Monoclinic RbKRe4As4 from first principles

The starting structure is that of RbFe2As2 (I4/mmm), with Fe replaced by Re and half of the Rb replaced by K in one ordered arrangement.

How was it computed?
The geometry is from LDA (VASP, 450 eV cutoff) under symmetry constraints. Values from the machine-learned potential PET-OMat-S follow a separate relaxation.

Computing times, on virtual CPUs of a shared server
Method | k-points | One run
LDA (VASP) | 8×5×8 | 5 min on 2 CPUs
PET-OMat-S | n/a | under 1 s on 1 CPU
One run is the wall time to compute the 10-atom cell from scratch, at fixed geometry with those k-points, plus any analysis of its bands, orbitals and charges, which differs between methods.

The density of states is a broadened average over interpolated bands, and can be 20% or more from the value at the Fermi level itself.

Where are the atoms?
The crystal is monoclinic (C2/m). Its primitive cell in extended XYZ format, in Å:
10
Lattice="0 3.9523 0 -1.566 0 7.1256 7.5476 -1.9761 0.0364" pbc="T T T"
K 0 0 0
As 0.798 1.976 5.78
As 4.376 0 4.973
As 1.605 1.976 2.189
As 5.184 0 1.382
Rb -0.783 0 3.563
Re 2.856 1.976 4.39
Re 2.317 0 6.337
Re 3.664 1.976 0.825
Re 3.126 0 2.772

What does the calculation predict?
Property | LDA | PET-OMat-S
Formation energy (eV/atom) | −0.061 | −0.070
Volume per atom (Å³) | 21.28 | 22.83
Bulk modulus (GPa) | n/a | 75
Density of states at E_F (states/eV per atom) | 0.51 | n/a

It has no band gap in LDA, and the states at the Fermi level are mainly Re d.

What is known of its stability?
At 0 K, PET-OMat-S finds no imaginary vibration in a supercell of 20 atoms.